Relaxed structures: Ti4Nb3Pd

One point defect at a time was put into Ti4Nb3Pd: Nb vacancy (14-fold site); Nb vacancy (8-fold site); Ti-on-Nb antisite (8-fold site). The perfect cell has 32 atoms. Its lattice was held, and the atoms relaxed.

A neutral Nb vacancy (14-fold site) in Ti4Nb3Pd (Pmmm), 32-atom cell, relaxed in r2SCAN (doubtful: the result may have an error that comes from the set-up or the analysis):
{"group": "Fmmm", "cell": {"a": 9.141, "b": 12.907, "c": 18.22}, "sites": [["Nb", "4b", 0, 0, 0.5], ["Nb", "8h", 0, 0.2271, 0.5], ["Nb", "16j", 0.25, 0.25, 0.1216], ["Nb", "16n", 0.2452, 0, 0.3711], ["Pd", "8c", 0, 0.25, 0.25], ["Pd", "8i", 0, 0, 0.2461], ["Ti", "16k", 0.25, 0.1273, 0.25], ["Ti", "16m", 0, 0.1213, 0.3666], ["Ti", "16m", 0, 0.1245, 0.1218], ["Ti", "16o", 0.2223, 0.1181, 0]]}

A neutral Nb vacancy (14-fold site) in Ti4Nb3Pd (Pmmm), 32-atom cell, relaxed in PBEsol (doubtful: the result may have an error that comes from the set-up or the analysis):
{"group": "Fmmm", "cell": {"a": 9.078, "b": 12.755, "c": 18.025}, "sites": [["Nb", "4b", 0, 0, 0.5], ["Nb", "8h", 0, 0.2333, 0.5], ["Nb", "16j", 0.25, 0.25, 0.1228], ["Nb", "16n", 0.2447, 0, 0.3704], ["Pd", "8c", 0, 0.25, 0.25], ["Pd", "8i", 0, 0, 0.2468], ["Ti", "16k", 0.25, 0.1264, 0.25], ["Ti", "16m", 0, 0.1229, 0.1227], ["Ti", "16m", 0, 0.1233, 0.3688], ["Ti", "16o", 0.2338, 0.1212, 0]]}

A neutral Nb vacancy (8-fold site) in Ti4Nb3Pd (Pmmm), 32-atom cell, relaxed in r2SCAN:
{"group": "Fmm2", "cell": {"a": 9.141, "b": 12.907, "c": 18.22}, "sites": [["Nb", "4a", 0, 0, 0.0061], ["Nb", "4a", 0, 0, 0.4984], ["Nb", "4a", 0, 0, 0.7542], ["Nb", "8b", 0.25, 0.25, 0.1266], ["Nb", "8c", 0, 0.2395, 0], ["Nb", "8c", 0, 0.2465, 0.7532], ["Nb", "8d", 0.226, 0, 0.6177], ["Pd", "8b", 0.25, 0.25, 0.3731], ["Pd", "8d", 0.2495, 0, 0.3752], ["Ti", "8c", 0, 0.1129, 0.1361], ["Ti", "8c", 0, 0.1205, 0.3695], ["Ti", "8c", 0, 0.1256, 0.8759], ["Ti", "8c", 0, 0.1385, 0.632], ["Ti", "16e", 0.2432, 0.1195, 0.251], ["Ti", "16e", 0.2458, 0.1281, 0.4922]]}

A neutral Nb vacancy (8-fold site) in Ti4Nb3Pd (Pmmm), 32-atom cell, relaxed in PBEsol:
{"group": "Fmm2", "cell": {"a": 9.078, "b": 12.755, "c": 18.025}, "sites": [["Nb", "4a", 0, 0, 0.0053], ["Nb", "4a", 0, 0, 0.4973], ["Nb", "4a", 0, 0, 0.7536], ["Nb", "8b", 0.25, 0.25, 0.1263], ["Nb", "8c", 0, 0.2444, 0.7534], ["Nb", "8c", 0, 0.2459, 0.0001], ["Nb", "8d", 0.2341, 0, 0.6186], ["Pd", "8b", 0.25, 0.25, 0.3734], ["Pd", "8d", 0.2482, 0, 0.8755], ["Ti", "8c", 0, 0.1166, 0.1342], ["Ti", "8c", 0, 0.1197, 0.3695], ["Ti", "8c", 0, 0.1264, 0.8763], ["Ti", "8c", 0, 0.1337, 0.6296], ["Ti", "16e", 0.2427, 0.1204, 0.2514], ["Ti", "16e", 0.248, 0.1274, 0.4937]]}

A neutral Ti-on-Nb antisite (8-fold site) in Ti4Nb3Pd (Pmmm), 32-atom cell, relaxed in r2SCAN:
{"group": "Fmm2", "cell": {"a": 9.141, "b": 12.907, "c": 18.22}, "sites": [["Nb", "4a", 0, 0, 0.5032], ["Nb", "4a", 0, 0, 0.7543], ["Nb", "4a", 0, 0, 0.9936], ["Nb", "8b", 0.25, 0.25, 0.1246], ["Nb", "8c", 0, 0.2387, 0.2482], ["Nb", "8c", 0, 0.2493, 0.0003], ["Nb", "8d", 0.247, 0, 0.128], ["Pd", "8b", 0.25, 0.25, 0.3756], ["Pd", "8d", 0.2429, 0, 0.3749], ["Ti", "4a", 0, 0, 0.2444], ["Ti", "8c", 0, 0.1244, 0.6288], ["Ti", "8c", 0, 0.1248, 0.8744], ["Ti", "8c", 0, 0.1253, 0.115], ["Ti", "8c", 0, 0.1259, 0.3759], ["Ti", "16e", 0.2447, 0.1255, 0.7562], ["Ti", "16e", 0.2498, 0.1236, 0.4971]]}

A neutral Ti-on-Nb antisite (8-fold site) in Ti4Nb3Pd (Pmmm), 32-atom cell, relaxed in PBEsol:
{"group": "Fmm2", "cell": {"a": 9.078, "b": 12.755, "c": 18.025}, "sites": [["Nb", "4a", 0, 0, 0.5011], ["Nb", "4a", 0, 0, 0.7532], ["Nb", "4a", 0, 0, 0.9954], ["Nb", "8b", 0.25, 0.25, 0.125], ["Nb", "8c", 0, 0.2417, 0.2493], ["Nb", "8c", 0, 0.2496, 0.9995], ["Nb", "8d", 0.2473, 0, 0.1278], ["Pd", "8b", 0.25, 0.25, 0.3756], ["Pd", "8d", 0.2444, 0, 0.3747], ["Ti", "4a", 0, 0, 0.2449], ["Ti", "8c", 0, 0.1243, 0.8746], ["Ti", "8c", 0, 0.1243, 0.6275], ["Ti", "8c", 0, 0.1261, 0.3757], ["Ti", "8c", 0, 0.1265, 0.1176], ["Ti", "16e", 0.2461, 0.1256, 0.7555], ["Ti", "16e", 0.2498, 0.124, 0.4972]]}
